Relaxed structures from a DFT study of Sb on Si's site in GeSi (F-43m); ordered model

They can include metastable forms, forms that only their symmetry keeps from distorting, and reference structures, such as a clean host or a free molecule. Many lattices were held, and may come from another functional.

A supercell with the defect (32 Ge, 1 Sb and 31 Si atoms, charge +1), relaxed in r2SCAN:
64
Lattice="0 11.1066 0 -11.1066 0 0 0 0 11.1066" pbc="T T T"
Ge -5.544 0.001 0
Ge -2.785 2.777 0
Ge 0.001 5.563 0
Ge -8.33 8.322 0
Sb -9.719 1.388 1.389
Si -4.165 1.388 1.389
Si -6.909 4.197 1.404
Si -1.422 4.197 1.374
Si -9.719 6.941 1.389
Si -4.165 6.941 1.389
Si -6.909 9.685 1.374
Si -1.422 9.685 1.404
Ge -2.785 0.001 2.776
Ge -5.544 2.777 2.776
Ge -8.33 5.563 2.776
Ge -2.79 5.567 2.782
Ge -5.539 8.317 2.782
Ge 0.001 8.322 2.776
Ge -0.118 2.896 2.895
Ge -8.211 10.988 2.895
Si -6.909 1.403 4.198
Si -1.422 1.373 4.198
Si -9.704 4.197 4.198
Si -4.167 4.168 4.169
Si -6.939 6.94 4.169
Si -1.392 6.943 4.169
Si -9.734 9.685 4.198
Si -4.164 9.715 4.169
Ge 0.001 0.001 5.562
Ge -8.33 2.777 5.562
Ge -2.79 2.783 5.566
Ge -5.552 5.555 5.554
Ge -0.005 5.567 5.566
Ge -8.324 8.317 5.566
Ge -2.777 8.329 5.554
Ge -5.539 11.101 5.566
Si -9.719 1.388 6.942
Si -4.165 1.388 6.942
Si -6.939 4.168 6.941
Si -1.392 4.168 6.943
Si -9.719 6.941 6.942
Si -4.165 6.941 6.942
Si -6.939 9.715 6.943
Si -1.392 9.715 6.941
Ge -8.33 0.001 8.321
Ge -5.539 2.783 8.316
Ge 0.001 2.777 8.321
Ge -8.324 5.567 8.316
Ge -2.777 5.555 8.328
Ge -5.552 8.329 8.328
Ge -0.005 8.317 8.316
Ge -2.79 11.101 8.316
Si -6.909 1.373 9.686
Si -1.422 1.403 9.686
Si -9.734 4.197 9.686
Si -4.164 4.168 9.716
Si -6.939 6.943 9.716
Si -1.392 6.94 9.716
Si -9.704 9.685 9.686
Si -4.167 9.715 9.716
Ge -8.211 2.896 10.987
Ge -0.118 10.988 10.987
Ge -5.539 5.567 11.1
Ge -2.79 8.317 11.1

A supercell with the defect (108 Ge, 1 Sb and 107 Si atoms, charge +1), relaxed in r2SCAN:
216
Lattice="0 16.6599 0 -16.6599 0 0 0 0 16.6599" pbc="T T T"
Ge -11.093 0.002 0.001
Ge -2.79 2.776 0.001
Ge -16.658 5.567 0.001
Ge -5.555 5.556 -0.001
Ge -2.778 8.332 -0.001
Ge -11.104 11.105 -0.001
Ge -13.884 13.87 0.001
Ge -8.327 13.881 -0.001
Sb -15.269 1.39 1.386
Si -9.707 1.388 1.388
Si -4.176 1.388 1.389
Si -12.456 4.204 1.402
Si -6.942 4.167 1.389
Si -1.426 4.202 1.374
Si -15.272 6.953 1.388
Si -9.705 6.955 1.391
Si -4.177 6.953 1.386
Si -12.493 9.718 1.389
Si -6.942 9.718 1.389
Si -1.391 9.718 1.389
Si -15.272 12.484 1.389
Si -9.706 12.482 1.386
Si -4.178 12.482 1.392
Si -12.458 15.234 1.374
Si -1.427 15.233 1.406
Si -6.942 15.269 1.389
Ge -2.792 0 2.777
Ge -11.093 2.776 2.775
Ge -5.557 2.779 2.778
Ge -13.884 5.567 2.775
Ge -8.327 5.556 2.777
Ge -2.798 5.575 2.783
Ge -11.104 8.333 2.777
Ge -5.558 8.335 2.779
Ge -0.002 8.334 2.778
Ge -13.881 11.103 2.778
Ge -8.325 11.102 2.779
Ge -2.779 11.104 2.777
Ge -11.085 13.861 2.783
Ge -5.556 13.881 2.777
Ge 0 13.868 2.777
Ge -8.326 16.658 2.778
Ge -0.123 2.897 2.9
Ge -13.763 16.537 2.9
Si -12.458 1.403 4.203
Si -6.942 1.388 4.168
Si -1.427 1.37 4.204
Si -15.257 4.202 4.203
Si -9.714 4.169 4.169
Si -4.172 4.167 4.168
Si -12.491 6.946 4.169
Si -6.942 6.943 4.167
Si -1.391 6.948 4.168
Si -15.272 9.718 4.168
Si -9.717 9.718 4.167
Si -4.168 9.718 4.168
Si -12.493 12.488 4.168
Si -6.942 12.492 4.168
Si -1.394 12.488 4.171
Si -15.29 15.233 4.204
Si -9.712 15.269 4.168
Si -4.172 15.266 4.171
Ge -5.556 -0.001 5.556
Ge 0 0 5.569
Ge -13.884 2.776 5.566
Ge -8.327 2.777 5.555
Ge -2.799 2.783 5.575
Ge -11.105 5.555 5.554
Ge -5.556 5.556 5.556
Ge -0.007 5.575 5.575
Ge -13.882 8.332 5.555
Ge -8.329 8.331 5.554
Ge -2.779 8.332 5.556
Ge -11.104 11.104 5.556
Ge -5.554 11.106 5.555
Ge -0.001 11.104 5.556
Ge -13.877 13.861 5.575
Ge -8.327 13.881 5.556
Ge -2.779 13.881 5.555
Ge -11.085 16.653 5.575
Si -12.491 4.169 6.947
Si -6.942 4.166 6.944
Si -1.391 4.167 6.949
Si -9.717 6.943 6.943
Si -4.167 6.942 6.943
Si -12.493 9.717 6.944
Si -6.942 9.718 6.943
Si -1.391 9.718 6.944
Si -9.718 12.493 6.943
Si -4.167 12.492 6.944
Si -12.493 15.269 6.949
Si -6.942 15.269 6.944
Si -1.394 15.266 6.948
Si -15.272 1.388 6.953
Si -9.706 1.39 6.954
Si -4.178 1.385 6.954
Si -15.269 6.953 6.954
Si -15.275 12.482 6.954
Ge -2.779 -0.001 8.333
Ge -11.104 2.778 8.332
Ge -5.558 2.779 8.335
Ge -0.002 2.779 8.334
Ge -13.882 5.556 8.332
Ge -8.329 5.555 8.329
Ge -2.779 5.556 8.332
Ge -11.105 8.331 8.329
Ge -5.554 8.331 8.33
Ge -0.002 8.335 8.335
Ge -13.88 11.102 8.335
Ge -8.329 11.106 8.33
Ge -2.778 11.106 8.33
Ge -11.104 13.881 8.332
Ge -5.554 13.882 8.33
Ge -0.001 13.881 8.333
Ge -13.881 16.658 8.334
Ge -8.325 16.658 8.335
Si -12.493 1.388 9.718
Si -6.942 1.388 9.718
Si -1.391 1.388 9.719
Si -15.272 4.167 9.718
Si -9.716 4.167 9.718
Si -4.167 4.166 9.719
Si -12.493 6.943 9.718
Si -6.942 6.942 9.718
Si -1.391 6.943 9.719
Si -15.272 9.718 9.718
Si -9.718 9.718 9.718
Si -4.166 9.718 9.719
Si -12.493 12.493 9.719
Si -6.942 12.493 9.719
Si -1.391 12.492 9.719
Si -15.272 15.269 9.719
Si -9.717 15.269 9.719
Si -4.168 15.269 9.719
Ge -11.104 0 11.104
Ge -13.88 2.779 11.102
Ge -8.323 2.78 11.1
Ge -2.778 2.777 11.104
Ge -11.102 5.557 11.103
Ge -5.553 5.555 11.106
Ge 0 5.556 11.104
Ge -13.88 8.336 11.1
Ge -8.329 8.331 11.105
Ge -2.778 8.331 11.106
Ge -11.105 11.107 11.106
Ge -5.554 11.106 11.106
Ge -0.002 11.102 11.101
Ge -13.882 13.881 11.104
Ge -8.329 13.882 11.106
Ge -2.779 13.881 11.104
Ge -5.558 16.658 11.101
Ge -0.002 16.658 11.102
Si -15.271 1.388 12.484
Si -9.705 1.386 12.482
Si -4.177 1.39 12.483
Si -12.492 4.168 12.487
Si -6.941 4.167 12.493
Si -1.392 4.169 12.491
Si -9.717 6.943 12.493
Si -4.166 6.943 12.494
Si -15.274 6.955 12.482
Si -12.493 9.719 12.493
Si -6.942 9.718 12.494
Si -1.391 9.718 12.494
Si -15.269 12.482 12.483
Si -9.717 12.494 12.494
Si -4.167 12.493 12.494
Si -12.491 15.267 12.491
Si -6.942 15.269 12.494
Si -1.391 15.269 12.489
Ge -13.884 0.002 13.869
Ge -8.327 0 13.88
Ge -16.658 2.776 13.869
Ge -11.082 2.785 13.859
Ge -5.555 2.778 13.881
Ge -13.875 5.577 13.859
Ge -8.326 5.557 13.879
Ge -2.778 5.555 13.882
Ge -11.102 8.334 13.879
Ge -5.553 8.331 13.881
Ge 0 8.333 13.88
Ge -13.882 11.105 13.881
Ge -8.329 11.107 13.881
Ge -2.779 11.104 13.88
Ge -11.105 13.882 13.882
Ge -5.556 13.881 13.88
Ge -0.007 13.861 13.861
Ge -2.798 16.653 13.861
Si -12.456 1.374 15.233
Si -1.426 1.402 15.234
Si -15.286 4.204 15.233
Si -15.257 15.234 15.234
Si -6.942 1.388 15.269
Si -9.71 4.168 15.269
Si -4.17 4.169 15.268
Si -12.492 6.95 15.269
Si -6.941 6.943 15.27
Si -1.392 6.946 15.268
Si -15.272 9.718 15.269
Si -9.716 9.719 15.27
Si -4.167 9.717 15.27
Si -12.491 12.49 15.268
Si -6.942 12.493 15.27
Si -1.391 12.488 15.27
Si -9.714 15.267 15.268
Si -4.172 15.269 15.27
Ge -13.757 2.903 16.534
Ge -0.123 16.537 16.54
Ge -8.325 2.779 16.657
Ge -11.082 5.577 16.651
Ge -13.88 8.335 16.657
Ge -8.323 8.336 16.656
Ge -5.558 11.102 16.657
Ge -0.002 11.103 16.658
Ge -2.799 13.861 16.653
Ge -5.557 16.658 16.658

A supercell with the defect (32 Ge, 1 Sb and 31 Si atoms, charge +1), relaxed in HSE06 with r2SCAN's correction to the forces for the k-mesh:
64
Lattice="0 11.0927 0 -11.0927 0 0 0 0 11.0927" pbc="T T T"
Ge -5.536 0.001 -0.001
Ge -2.782 2.774 -0.001
Ge 0.001 5.557 -0.001
Ge -8.319 8.311 -0.001
Sb -9.708 1.385 1.388
Si -4.16 1.386 1.387
Si -6.903 4.19 1.403
Si -1.419 4.191 1.371
Si -9.707 6.932 1.387
Si -4.161 6.932 1.388
Si -6.902 9.674 1.371
Si -1.419 9.674 1.402
Ge -2.781 0.001 2.772
Ge -5.536 2.774 2.772
Ge -8.319 5.557 2.772
Ge -2.785 5.56 2.778
Ge -11.091 8.312 2.772
Ge -5.533 8.308 2.778
Ge -0.113 2.889 2.886
Ge -8.204 10.98 2.886
Si -6.902 1.402 4.192
Si -1.419 1.371 4.192
Si -9.691 4.191 4.192
Si -4.162 4.162 4.164
Si -6.931 6.931 4.164
Si -1.39 6.934 4.163
Si -9.722 9.674 4.192
Si -4.159 9.703 4.163
Ge -5.545 5.548 5.547
Ge -2.773 8.319 5.547
Ge -11.091 0.001 5.554
Ge -8.319 2.774 5.555
Ge -2.785 2.779 5.559
Ge -0.005 5.56 5.558
Ge -8.313 8.307 5.559
Ge -5.533 11.088 5.558
Si -9.707 1.386 6.934
Si -4.161 1.386 6.934
Si -6.931 4.162 6.933
Si -1.391 4.162 6.935
Si -9.707 6.932 6.934
Si -4.16 6.932 6.934
Si -6.931 9.702 6.935
Si -1.39 9.703 6.932
Ge -8.319 0.001 8.309
Ge -5.533 2.779 8.306
Ge 0.001 2.774 8.309
Ge -2.774 5.548 8.318
Ge -8.314 5.56 8.306
Ge -5.545 8.319 8.318
Ge -0.005 8.308 8.306
Ge -2.785 11.088 8.306
Si -6.903 1.37 9.676
Si -1.419 1.402 9.675
Si -9.723 4.19 9.676
Si -4.16 4.162 9.704
Si -6.931 6.933 9.704
Si -1.391 6.931 9.704
Si -9.691 9.674 9.675
Si -4.162 9.702 9.704
Ge -8.206 2.886 10.979
Ge -0.113 10.98 10.977
Ge -5.533 5.559 11.087
Ge -2.785 8.307 11.087

A supercell with the defect (32 Ge, 1 Sb and 31 Si atoms, charge +1), relaxed in PBEsol with r2SCAN's correction to the forces for the k-mesh:
64
Lattice="0 11.1205 0 -11.1205 0 0 0 0 11.1205" pbc="T T T"
Ge -5.55 0.001 0
Ge -2.788 2.781 -0.001
Ge 0.001 5.57 0
Ge -8.34 8.332 -0.001
Sb -9.731 1.389 1.39
Si -4.17 1.39 1.39
Si -6.918 4.203 1.407
Si -1.424 4.203 1.374
Si -4.171 6.949 1.391
Si -9.731 6.95 1.39
Si -6.917 9.697 1.374
Si -1.424 9.696 1.408
Ge -2.789 0.001 2.779
Ge -5.55 2.78 2.779
Ge -8.34 5.57 2.779
Ge -2.793 5.574 2.786
Ge -5.546 8.327 2.786
Ge 0.001 8.331 2.779
Ge -0.12 2.901 2.9
Ge -8.219 11 2.901
Si -6.917 1.406 4.204
Si -1.424 1.372 4.204
Si -9.715 4.203 4.204
Si -4.172 4.173 4.174
Si -6.948 6.948 4.174
Si -1.394 6.951 4.174
Si -9.748 9.696 4.204
Si -4.17 9.727 4.174
Ge 0.001 0.001 5.569
Ge -8.34 2.781 5.568
Ge -2.793 2.787 5.573
Ge -5.559 5.562 5.561
Ge -0.006 5.574 5.573
Ge -8.334 8.328 5.573
Ge -2.781 8.34 5.561
Ge -5.547 11.115 5.573
Si -6.948 4.173 6.95
Si -1.394 9.727 6.95
Si -9.731 1.39 6.95
Si -4.171 1.39 6.951
Si -1.394 4.173 6.952
Si -9.731 6.95 6.951
Si -4.171 6.95 6.951
Si -6.948 9.727 6.952
Ge -8.34 0.001 8.33
Ge -11.119 2.78 8.33
Ge -5.546 2.787 8.326
Ge -8.334 5.574 8.327
Ge -2.781 5.562 8.339
Ge -5.559 8.34 8.339
Ge -0.006 8.327 8.327
Ge -2.793 11.115 8.327
Si -6.918 1.373 9.698
Si -1.424 1.406 9.697
Si -9.748 4.203 9.698
Si -4.17 4.173 9.728
Si -1.394 6.948 9.728
Si -6.948 6.951 9.728
Si -9.714 9.697 9.697
Si -4.172 9.727 9.728
Ge -8.219 2.902 10.999
Ge -0.12 11 10.999
Ge -5.547 5.574 11.114
Ge -2.793 8.328 11.114
